Relaxed structures: FeGaGe

The amount of Sn in FeGaGe was varied, by putting it in place of one Ge atom in cells of 48 and 12 atoms. In each cell the atoms and the lattice relaxed.

FeGaGe (Fddd), spin-polarized, relaxed in r2SCAN+rVV10:
{"group": "Fddd", "origin": 2, "cell": {"a": 4.79, "b": 8.527, "c": 16.55}, "sites": [["Fe", "16g", 0.125, 0.125, 0.4979], ["Ga", "16f", 0.125, 0.2867, 0.625], ["Ge", "16g", 0.125, 0.125, 0.0461]]}

FeGaGe (Fddd), spin-polarized, relaxed in HSE03 (doubtful):
{"group": "Fddd", "origin": 2, "cell": {"a": 4.893, "b": 8.858, "c": 16.891}, "sites": [["Fe", "16g", 0.125, 0.125, 0.4991], ["Ga", "16f", 0.125, 0.2924, 0.625], ["Ge", "16g", 0.125, 0.125, 0.0468]]}

FeGaGe (Fddd), spin-polarized, relaxed in HSE06 (doubtful):
{"group": "Fddd", "origin": 2, "cell": {"a": 4.879, "b": 8.862, "c": 16.843}, "sites": [["Fe", "16g", 0.125, 0.125, 0.4993], ["Ga", "16f", 0.125, 0.2923, 0.625], ["Ge", "16g", 0.125, 0.125, 0.0469]]}

Sn substituting for Ge in FeGaGe (Fddd), 6.25% Sn, spin-polarized, relaxed in r2SCAN:
48
Lattice="-0.0038 8.6091 0 9.6753 -0.0042 0 -4.8396 4.3067 -8.319" pbc="T T T"
Ga 2.433 5.691 -8.316
Ga -0.02 7.221 -8.316
Ga 4.815 10.005 -8.312
Ga -2.406 11.517 -8.312
Ge -0.018 4.265 -7.026
Ge 4.854 4.277 -7.029
Ge -2.441 8.636 -7.029
Ge 2.431 8.648 -7.026
Fe 3.702 6.437 -6.295
Fe -1.289 6.475 -6.295
Fe -3.633 10.763 -6.278
Fe 1.205 10.761 -6.28
Fe -2.424 4.297 -6.21
Fe 2.467 4.256 -6.215
Fe 4.837 8.615 -6.21
Fe -0.054 8.656 -6.215
Sn 1.207 6.456 -5.452
Ge 6.044 6.454 -5.464
Ge -1.221 10.765 -5.459
Ge 3.63 10.756 -5.459
Ga 1.207 3.539 -4.167
Ga 6.046 3.535 -4.16
Ga -1.243 5.065 -4.156
Ga 3.663 5.058 -4.165
Ga 3.657 7.848 -4.156
Ga -1.25 7.855 -4.165
Ga 1.206 9.373 -4.167
Ga 6.042 9.374 -4.16
Ge 3.63 2.146 -2.85
Ge -1.213 2.157 -2.85
Ge 6.044 6.454 -2.84
Ge 1.207 6.456 -2.695
Fe 1.208 2.152 -2.056
Fe -0.015 4.296 -2.115
Fe 4.834 4.299 -2.112
Fe 2.428 8.616 -2.115
Fe 7.254 8.61 -2.112
Fe 6.046 2.15 -2.036
Fe 8.445 6.448 -2.036
Fe 3.643 6.461 -2.036
Ge 2.421 4.288 -1.321
Ge 7.249 4.291 -1.314
Ge -0.008 8.624 -1.321
Ge 4.839 8.617 -1.314
Ga 2.414 1.383 -0.015
Ga 0.003 2.92 -0.015
Ga 4.83 5.697 -0.002
Ga 7.258 7.211 -0.002

Sn substituting for Ge in FeGaGe (Fddd), 6.25% Sn, spin-polarized, relaxed in PBEsol:
48
Lattice="-0.0053 8.5589 0 9.5227 -0.0059 0 -4.764 4.2824 -8.2018" pbc="T T T"
Ga 2.394 5.654 -8.197
Ga -0.022 7.183 -8.197
Ga 4.746 9.942 -8.195
Ga -2.379 11.454 -8.195
Ge -0.015 4.242 -6.908
Ge 4.775 4.262 -6.897
Ge -2.402 8.575 -6.897
Ge 2.388 8.595 -6.908
Fe -1.27 6.431 -6.205
Fe 3.643 6.405 -6.205
Fe -3.578 10.701 -6.187
Fe 1.184 10.698 -6.191
Fe 2.421 4.228 -6.128
Fe -2.384 4.276 -6.122
Fe -0.049 8.609 -6.128
Fe 4.757 8.561 -6.122
Sn 1.186 6.418 -5.392
Ge 5.948 6.416 -5.412
Ge -1.205 10.707 -5.41
Ge 3.573 10.689 -5.41
Ga 1.192 3.518 -4.105
Ga 5.948 3.512 -4.101
Ga -1.222 5.036 -4.095
Ga 3.597 5.028 -4.106
Ga -1.225 7.809 -4.106
Ga 3.595 7.801 -4.095
Ga 1.181 9.319 -4.105
Ga 5.947 9.319 -4.101
Ge -1.194 2.145 -2.783
Ge 3.572 2.133 -2.783
Ge 5.948 6.416 -2.774
Ge 1.186 6.418 -2.65
Fe -0.011 4.275 -2.084
Fe 4.758 4.272 -2.084
Fe 2.384 8.562 -2.084
Fe 7.138 8.559 -2.084
Fe 1.189 2.139 -2.029
Fe 5.95 2.136 -2.007
Fe 3.577 6.421 -2.009
Fe 8.319 6.41 -2.009
Ge 2.383 4.263 -1.324
Ge 7.135 4.27 -1.324
Ge -0.01 8.574 -1.324
Ge 4.76 8.561 -1.324
Ga 2.373 1.375 -0.016
Ga 0.005 2.903 -0.016
Ga 4.752 5.662 -0.006
Ga 7.143 7.169 -0.006

Sn substituting for Ge in FeGaGe (Fddd), 25% Sn, spin-polarized, relaxed in r2SCAN:
12
Lattice="4.934 -0.0097 0 -2.458 -4.324 0 -2.467 0.0049 -8.3768" pbc="T T T"
Ge 2.467 -0.005 -7.126
Fe -1.229 -2.162 -6.376
Fe 0 0 -6.293
Sn 1.238 -2.167 -5.455
Ga -1.22 -3.561 -4.2
Ga -1.238 -0.763 -4.2
Ge 1.238 -2.167 -2.704
Fe 2.467 -0.005 -2.123
Fe -1.229 -2.162 -2.042
Ge 0 0 -1.348
Ga -0.009 -2.929 -0.008
Ga 2.485 -1.404 -0.008

Sn substituting for Ge in FeGaGe (Fddd), 25% Sn, spin-polarized, relaxed in PBEsol:
12
Lattice="4.8527 -0.0164 0 -2.4116 -4.2947 0 -2.4263 0.0082 -8.2437" pbc="T T T"
Ge 2.426 -0.008 -6.988
Fe -1.206 -2.147 -6.269
Fe 0 0 -6.189
Sn 1.221 -2.156 -5.39
Ga -1.203 -3.536 -4.126
Ga -1.208 -0.759 -4.126
Ge 1.221 -2.156 -2.65
Fe 2.426 -0.008 -2.093
Fe -1.206 -2.147 -2.016
Ge 0 0 -1.35
Ga 0 -2.915 -0.011
Ga 2.441 -1.396 -0.011

Sn substituting for Ge in FeGaGe (Fddd), 25% Sn, spin-polarized, relaxed in r2SCAN+rVV10:
12
Lattice="4.9101 -0.0096 0 -2.4462 -4.3047 0 -2.455 0.0048 -8.3409" pbc="T T T"
Ge 2.455 -0.005 -7.093
Fe -1.223 -2.152 -6.348
Fe 0 0 -6.266
Sn 1.232 -2.157 -5.432
Ga -1.216 -3.546 -4.182
Ga -1.231 -0.758 -4.182
Ge 1.232 -2.157 -2.695
Fe 2.455 -0.005 -2.114
Fe -1.223 -2.152 -2.035
Ge 0 0 -1.342
Ga -0.009 -2.915 -0.008
Ga 2.473 -1.399 -0.008

Sn substituting for Ge in FeGaGe (Fddd), 25% Sn, spin-polarized, relaxed in HSE03 (doubtful):
12
Lattice="5.1315 -0.0092 0 -2.5571 -4.4042 0 -2.5658 0.0046 -8.6363" pbc="T T T"
Ga -2.606 -2.958 -8.635
Ga 0.049 -1.446 -8.635
Ge 2.566 -0.005 -7.34
Fe -1.279 -2.202 -6.58
Fe 0 0 -6.469
Sn 1.287 -2.207 -5.625
Ga -1.25 -3.642 -4.36
Ga -1.307 -0.762 -4.36
Ge 1.287 -2.207 -2.626
Fe 2.566 -0.005 -2.233
Fe -1.279 -2.202 -2.136
Ge 0 0 -1.457

Sn substituting for Ge in FeGaGe (Fddd), 25% Sn, spin-polarized, relaxed in HSE06 (doubtful):
12
Lattice="5.1201 -0.007 0 -2.5533 -4.4064 0 -2.5601 0.0035 -8.6325" pbc="T T T"
Ga -2.602 -2.958 -8.629
Ga 0.049 -1.448 -8.629
Ge 2.56 -0.004 -7.352
Fe -1.277 -2.203 -6.575
Fe 0 0 -6.465
Sn 1.283 -2.207 -5.626
Ga -1.246 -3.642 -4.362
Ga -1.307 -0.765 -4.362
Ge 1.283 -2.207 -2.608
Fe 2.56 -0.004 -2.236
Fe -1.277 -2.203 -2.139
Ge 0 0 -1.444
